Relaxed structures: ZrCoH3

Films of ZrCoH3 with (100) faces were cut to different thicknesses. Each has the bulk's composition, and bare surfaces. Indices refer to the conventional cell of the ordered crystal (Cmcm). The in-plane lattice was held at the bulk's, and all atoms relaxed.

ZrCoH3 (Cmcm), spin-polarized, relaxed in PBE (VASP):
{"group": "Cmcm", "cell": {"a": 3.533, "b": 10.384, "c": 4.321}, "sites": [["Co", "4c", 0, 0.0742, 0.25], ["H", "4c", 0, 0.4255, 0.75], ["H", "8f", 0, 0.1875, 0.5054], ["Zr", "4c", 0, 0.3665, 0.25]]}

The (100) surface of ZrCoH3 (Cmcm), 3.5 Å film, spin-polarized, relaxed in PBE (VASP):
20
Lattice="10.3843 0 0 0 4.3205 0 0 0 14.766" pbc="T T F"
H 3.265 0.066 6.269
H 3.265 2.094 6.269
H 7.119 2.226 6.269
H 7.119 4.254 6.269
H 0.709 1.08 6.384
H 9.675 3.24 6.384
Co 6.02 1.08 6.701
Co 4.365 3.24 6.701
Zr 8.914 1.08 6.781
Zr 1.47 3.24 6.781
Zr 3.722 1.08 7.985
Zr 6.662 3.24 7.985
Co 0.827 1.08 8.065
Co 9.557 3.24 8.065
H 5.901 1.08 8.382
H 4.483 3.24 8.382
H 8.457 0.066 8.497
H 8.457 2.094 8.497
H 1.927 2.226 8.497
H 1.927 4.254 8.497

The (100) surface of ZrCoH3 (Cmcm), 5.3 Å film, spin-polarized, relaxed in PBE (VASP):
30
Lattice="10.3843 0 0 0 4.3205 0 0 0 16.5319" pbc="T T F"
H 3.331 0.052 6.276
H 3.331 2.108 6.276
H 7.053 2.212 6.276
H 7.053 4.269 6.276
H 0.697 1.08 6.531
H 9.687 3.24 6.531
Co 5.987 1.08 6.648
Co 4.397 3.24 6.648
Zr 8.862 1.08 6.697
Zr 1.522 3.24 6.697
H 2.002 0.005 8.266
Co 0.721 1.08 8.266
Zr 3.824 1.08 8.266
H 6.045 1.08 8.266
H 2.002 2.155 8.266
H 8.382 2.166 8.266
H 4.339 3.24 8.266
Zr 6.56 3.24 8.266
Co 9.663 3.24 8.266
H 8.382 4.315 8.266
Zr 8.862 1.08 9.835
Zr 1.522 3.24 9.835
Co 5.987 1.08 9.884
Co 4.397 3.24 9.884
H 0.697 1.08 10.001
H 9.687 3.24 10.001
H 3.331 0.052 10.256
H 3.331 2.108 10.256
H 7.053 2.212 10.256
H 7.053 4.269 10.256

The (100) surface of ZrCoH3 (Cmcm), 7.1 Å film, spin-polarized, relaxed in PBE (VASP):
40
Lattice="10.3843 0 0 0 4.3205 0 0 0 18.2979" pbc="T T F"
H 3.281 0.058 6.254
H 3.281 2.102 6.254
H 7.103 2.219 6.254
H 7.103 4.262 6.254
H 0.719 1.08 6.432
H 9.665 3.24 6.432
Co 6.063 1.08 6.7
Zr 8.89 1.08 6.709
Zr 1.494 3.24 6.709
Co 4.321 3.24 6.7
Co 0.786 1.08 8.129
Zr 3.802 1.08 8.144
Zr 6.582 3.24 8.144
Co 9.598 3.24 8.129
H 8.422 0.034 8.332
H 8.422 2.127 8.332
H 1.962 2.194 8.332
H 1.962 4.287 8.332
H 5.958 1.08 8.399
H 4.426 3.24 8.399
H 0.766 1.08 9.899
H 9.618 3.24 9.899
H 3.23 0.034 9.965
H 3.23 2.127 9.965
H 7.154 2.194 9.965
H 7.154 4.287 9.965
Co 5.978 1.08 10.169
Zr 8.994 1.08 10.154
Zr 1.39 3.24 10.154
Co 4.406 3.24 10.169
Co 0.871 1.08 11.598
Zr 3.698 1.08 11.589
Zr 6.686 3.24 11.589
Co 9.513 3.24 11.598
H 5.911 1.08 11.866
H 4.473 3.24 11.866
H 8.473 0.058 12.044
H 8.473 2.102 12.044
H 1.911 2.219 12.044
H 1.911 4.262 12.044
